Relaxed structures: Si3N4

A uniaxial stress strained Si3N4 along [1-100]. Positive strain is tensile. The atoms and the rest of the lattice relaxed, so that the only stress is the imposed one.

Si3N4 (P63/m), -2.4% uniaxial strain along [1-100], relaxed in PBEsol (VASP):
{"group": "P2_1/m", "cell": {"a": 7.51, "b": 2.92, "c": 7.512, "beta": 118.26}, "sites": [["N", "2e", 0.0275, 0.25, 0.7053], ["N", "2e", 0.3054, 0.25, 0.3349], ["N", "2e", 0.331, 0.75, 0.6681], ["N", "2e", 0.3318, 0.75, 0.0316], ["Si", "2e", 0.1706, 0.75, 0.7725], ["Si", "2e", 0.2351, 0.75, 0.4088], ["Si", "2e", 0.4108, 0.25, 0.1745]]}

Si3N4 (P63/m), -1.2% uniaxial strain along [1-100], relaxed in PBEsol (VASP):
{"group": "P2_1/m", "cell": {"a": 7.568, "b": 2.916, "c": 7.569, "beta": 119.14}, "sites": [["N", "2e", 0.0286, 0.25, 0.7023], ["N", "2e", 0.3029, 0.25, 0.3324], ["N", "2e", 0.3309, 0.75, 0.0305], ["N", "2e", 0.3322, 0.75, 0.6674], ["Si", "2e", 0.1723, 0.75, 0.7699], ["Si", "2e", 0.2338, 0.75, 0.4076], ["Si", "2e", 0.4085, 0.25, 0.1742]]}

Si3N4 (P63/m), +1.2% uniaxial strain along [1-100], relaxed in PBEsol (VASP):
{"group": "P2_1/m", "cell": {"a": 7.588, "b": 2.907, "c": 7.686, "beta": 119.57}, "sites": [["N", "2e", 0.0287, 0.75, 0.6997], ["N", "2e", 0.3028, 0.75, 0.3333], ["N", "2e", 0.3277, 0.25, 0.0297], ["N", "2e", 0.334, 0.25, 0.6683], ["Si", "2e", 0.1737, 0.25, 0.7694], ["Si", "2e", 0.2346, 0.25, 0.41], ["Si", "2e", 0.4052, 0.75, 0.1741]]}

Si3N4 (P63/m), +2.4% uniaxial strain along [1-100], relaxed in PBEsol (VASP):
{"group": "P2_1/m", "cell": {"a": 7.549, "b": 2.903, "c": 7.744, "beta": 119.15}, "sites": [["N", "2e", 0.028, 0.75, 0.6999], ["N", "2e", 0.305, 0.75, 0.3364], ["N", "2e", 0.3256, 0.25, 0.0299], ["N", "2e", 0.3346, 0.25, 0.6698], ["Si", "2e", 0.1735, 0.25, 0.7712], ["Si", "2e", 0.2365, 0.25, 0.4134], ["Si", "2e", 0.404, 0.75, 0.1744]]}

Si3N4 (P63/m), +2.4% uniaxial strain along [1-100], other dimensions held, relaxed in PBEsol (VASP):
{"group": "P2_1/m", "cell": {"a": 7.627, "b": 2.911, "c": 7.765, "beta": 119.42}, "sites": [["N", "2e", 0.0315, 0.25, 0.3345], ["N", "2e", 0.297, 0.25, 0.9696], ["N", "2e", 0.329, 0.75, 0.2998], ["N", "2e", 0.3345, 0.75, 0.6687], ["Si", "2e", 0.177, 0.75, 0.4112], ["Si", "2e", 0.2297, 0.75, 0.8248], ["Si", "2e", 0.4039, 0.25, 0.2291]]}
